Relaxed structures: SnGe3Si2N8

In SnGe3Si2N8, a fraction x of the Si atoms was replaced by Hf. Every composition used one cell of 14 atoms with 2 of these sites, and the atoms and the lattice relaxed.

SnGe3Si2N8 (Pm), relaxed in PBE (VASP):
{"group": "Pm", "cell": {"a": 8.042, "b": 3.097, "c": 8.139, "beta": 119.5}, "sites": [["Ge", "1a", 0.41, 0, 0.1718], ["Ge", "1b", 0.1607, 0.5, 0.763], ["Ge", "1b", 0.2231, 0.5, 0.3995], ["N", "1a", 0.0146, 0, 0.7015], ["N", "1a", 0.2908, 0, 0.3197], ["N", "1a", 0.6735, 0, 0.3361], ["N", "1a", 0.709, 0, 0.0076], ["N", "1b", 0.3186, 0.5, 0.6579], ["N", "1b", 0.3379, 0.5, 0.0243], ["N", "1b", 0.6987, 0.5, 0.6395], ["N", "1b", 0.9611, 0.5, 0.3156], ["Si", "1a", 0.7643, 0, 0.5799], ["Si", "1a", 0.8329, 0, 0.2493], ["Sn", "1b", 0.6049, 0.5, 0.8343]]}
